Computed properties of GeSn3S6Te2 (P3m1)

GeSn3S6Te2 was derived from TiSn3S6Te2 (P3m1; itself made from SnS2 by substitution) by replacing Ti by Ge.

How was it computed?
r2SCAN+D3(BJ): meta-GGA DFT (VASP), gave the structure
HSE06+D3(BJ): hybrid DFT (VASP), at the r2SCAN+D3(BJ) geometry
rev-vdW-DF2: plane-wave DFT (VASP), relaxed for itself

Computing times, on virtual CPUs of a shared AMD EPYC server
Method | k-points | One run
r2SCAN+D3(BJ) (VASP) | 10×10×2 | not given
r2SCAN+D3(BJ) (GPAW) | 10×10×2 | 22 min on 8 CPUs
rev-vdW-DF2 (VASP) | 10×10×2 | not given
r2SCAN-L (VASP) | 10×10×2 | not given
HSE06+D3(BJ) (VASP) | 10×10×2 | not given
One run is the wall time to compute the 12-atom cell from scratch, at fixed geometry with those k-points, plus any analysis of its bands, orbitals and charges, which differs between methods. HSE06+D3(BJ) (VASP) takes its exact exchange from every second k-point along each axis.

A machine-learned potential finds that this structure, once disturbed, distorts and gains at least 8 meV per atom. The formation energy's elemental references include the S8 molecule. HSE06+D3(BJ) tends to make a metal's bands too wide and its moments too large, so a GGA is often nearer to measurement. The density of states is a broadened average over interpolated bands, and can be 20% or more from the value at the Fermi level itself.

Where are the atoms?
The crystal is trigonal (P3m1). Its primitive cell in POSCAR format:
GeSn3S6Te2
1.0
3.6931 0 0
-1.8466 3.1983 0
0 0 24.6512
S Ge Sn Te
6 1 3 2
Direct
0.6667 0.3333 0.3832
0.3333 0.6667 0.1272
0.6667 0.3333 0.861
0.3333 0.6667 0.6217
0 0 0.5041
0 0 0.7431
0.3333 0.6667 0.3306
0.6667 0.3333 0.0679
0.3333 0.6667 0.8017
0.6667 0.3333 0.5628
0 0 0.9893
0 0 0.2574

What does the calculation predict?
Property | r2SCAN+D3(BJ) | HSE06+D3(BJ) | rev-vdW-DF2
Formation energy (eV/atom) | −0.349 | n/a | −0.317
Volume per atom (Å³) | 24.26 | n/a | 24.27
Density of states within 0.4 eV of E_F (states/eV per atom) | 0.24 | 0.17 | 0.35

It has no band gap in r2SCAN+D3(BJ), and the states at the Fermi level are mainly Te p and S p. It has none in HSE06+D3(BJ) either.